Relaxed structures: B7N4P3

Biaxial strain was applied to B7N4P3 in the (0001) plane. Positive strain is tensile. Indices refer to the conventional cell of the ordered crystal (R3m). The atoms and the rest of the lattice relaxed, so that the only stress is the imposed one.

B7N4P3 (R3m), relaxed in PBEsol (VASP):
{"group": "R3m", "cell": {"a": 2.841, "c": 49.381}, "sites": [["B", "3a", 0, 0, 0.0045], ["B", "3a", 0, 0, 0.1433], ["B", "3a", 0, 0, 0.2961], ["B", "3a", 0, 0, 0.4206], ["B", "3a", 0, 0, 0.574], ["B", "3a", 0, 0, 0.7126], ["B", "3a", 0, 0, 0.8516], ["N", "3a", 0, 0, 0.0358], ["N", "3a", 0, 0, 0.1752], ["N", "3a", 0, 0, 0.3277], ["N", "3a", 0, 0, 0.7439], ["P", "3a", 0, 0, 0.4603], ["P", "3a", 0, 0, 0.6128], ["P", "3a", 0, 0, 0.8915]]}

B7N4P3 (R3m), -1.5% biaxial strain in the (0001) plane, relaxed in PBEsol (VASP):
{"group": "R3m", "cell": {"a": 2.799, "c": 49.638}, "sites": [["B", "3a", 0, 0, 0.1485], ["B", "3a", 0, 0, 0.2874], ["B", "3a", 0, 0, 0.4257], ["B", "3a", 0, 0, 0.5795], ["B", "3a", 0, 0, 0.7036], ["B", "3a", 0, 0, 0.8565], ["B", "3a", 0, 0, 0.9955], ["N", "3a", 0, 0, 0.2562], ["N", "3a", 0, 0, 0.6722], ["N", "3a", 0, 0, 0.8249], ["N", "3a", 0, 0, 0.9642], ["P", "3a", 0, 0, 0.1086], ["P", "3a", 0, 0, 0.3873], ["P", "3a", 0, 0, 0.5399]]}

B7N4P3 (R3m), -0.75% biaxial strain in the (0001) plane, relaxed in PBEsol (VASP):
{"group": "R3m", "cell": {"a": 2.82, "c": 49.514}, "sites": [["B", "3a", 0, 0, 0.1485], ["B", "3a", 0, 0, 0.2874], ["B", "3a", 0, 0, 0.4259], ["B", "3a", 0, 0, 0.5794], ["B", "3a", 0, 0, 0.7037], ["B", "3a", 0, 0, 0.8566], ["B", "3a", 0, 0, 0.9955], ["N", "3a", 0, 0, 0.2561], ["N", "3a", 0, 0, 0.6722], ["N", "3a", 0, 0, 0.8249], ["N", "3a", 0, 0, 0.9642], ["P", "3a", 0, 0, 0.1086], ["P", "3a", 0, 0, 0.3873], ["P", "3a", 0, 0, 0.5398]]}

B7N4P3 (R3m), +0.75% biaxial strain in the (0001) plane, relaxed in PBEsol (VASP):
{"group": "R3m", "cell": {"a": 2.863, "c": 49.26}, "sites": [["B", "3a", 0, 0, 0.1483], ["B", "3a", 0, 0, 0.2874], ["B", "3a", 0, 0, 0.4261], ["B", "3a", 0, 0, 0.5793], ["B", "3a", 0, 0, 0.7041], ["B", "3a", 0, 0, 0.8567], ["B", "3a", 0, 0, 0.9956], ["N", "3a", 0, 0, 0.256], ["N", "3a", 0, 0, 0.6724], ["N", "3a", 0, 0, 0.8248], ["N", "3a", 0, 0, 0.9642], ["P", "3a", 0, 0, 0.1084], ["P", "3a", 0, 0, 0.3872], ["P", "3a", 0, 0, 0.5396]]}

B7N4P3 (R3m), +1.5% biaxial strain in the (0001) plane, relaxed in PBEsol (VASP):
{"group": "R3m", "cell": {"a": 2.884, "c": 49.154}, "sites": [["B", "3a", 0, 0, 0.0044], ["B", "3a", 0, 0, 0.1432], ["B", "3a", 0, 0, 0.2957], ["B", "3a", 0, 0, 0.4207], ["B", "3a", 0, 0, 0.5738], ["B", "3a", 0, 0, 0.7126], ["B", "3a", 0, 0, 0.8518], ["N", "3a", 0, 0, 0.0358], ["N", "3a", 0, 0, 0.1752], ["N", "3a", 0, 0, 0.3276], ["N", "3a", 0, 0, 0.744], ["P", "3a", 0, 0, 0.4605], ["P", "3a", 0, 0, 0.6129], ["P", "3a", 0, 0, 0.8917]]}

B7N4P3 (R3m), +1.5% biaxial strain in the (0001) plane, other dimensions held, relaxed in PBEsol (VASP):
{"group": "R3m", "cell": {"a": 2.884, "c": 49.381}, "sites": [["B", "3a", 0, 0, 0.0044], ["B", "3a", 0, 0, 0.1433], ["B", "3a", 0, 0, 0.2958], ["B", "3a", 0, 0, 0.4207], ["B", "3a", 0, 0, 0.5738], ["B", "3a", 0, 0, 0.7126], ["B", "3a", 0, 0, 0.8518], ["N", "3a", 0, 0, 0.0357], ["N", "3a", 0, 0, 0.1752], ["N", "3a", 0, 0, 0.3276], ["N", "3a", 0, 0, 0.744], ["P", "3a", 0, 0, 0.4605], ["P", "3a", 0, 0, 0.6129], ["P", "3a", 0, 0, 0.8917]]}
